Ni7Al2Ge2 (P-6m2)

The starting structure is that of Ni7Ga2Ge2 (P-6m2), with Ga replaced by Al.

The geometry is from PBEsol (VASP, 500 eV cutoff) under symmetry constraints. Values from the machine-learned potential MACE-MPA-0 follow a separate relaxation.

Computing times, on virtual CPUs of a shared server
Method | k-points | One run
PBEsol (VASP) | 9×9×3 | 3.2 min on 1 CPU
r2SCAN (VASP) | 9×9×3 | 8.2 min on 2 CPUs
MACE-MPA-0 | n/a | under 1 s on 1 CPU
One run is the wall time to compute the 11-atom cell from scratch, at fixed geometry with those k-points, plus any analysis of its bands, orbitals and charges, which differs between methods.

A machine-learned potential finds that this structure, once disturbed, distorts and gains at least 14 meV per atom. The density of states is a broadened average over interpolated bands, and can be 20% or more from the value at the Fermi level itself. The properties listed below are for a state with no moment on Ni.

The crystal is hexagonal (P-6m2). Its primitive cell in extended XYZ format, in Å:
11
Lattice="1.9678 -3.4084 0 1.9678 3.4084 0 0 0 9.7986" pbc="T T T"
Al 1.968 -1.136 0
Al 1.968 -1.136 4.899
Ni 0 0 1.22
Ni 0 0 6.118
Ni 0 0 3.681
Ni 0 0 8.578
Ni 1.968 -1.136 2.465
Ni 1.968 -1.136 7.334
Ni 1.968 1.136 0
Ge 1.968 1.136 2.581
Ge 1.968 1.136 7.218

At 0 K, MACE-MPA-0 finds it unstable, with imaginary vibration in a supercell of 44 atoms (down to 36i cm⁻¹).

Method | Formation energy (eV/atom) | Volume per atom (Å³) | Bulk modulus (GPa) | Density of states within 0.4 eV of E_F (states/eV per atom)
PBEsol | −0.409 | 11.95 | n/a | 0.52
MACE-MPA-0 | −0.363 | 12.48 | 155 | n/a

It has no band gap in PBEsol, and the states at the Fermi level are mainly Ni d.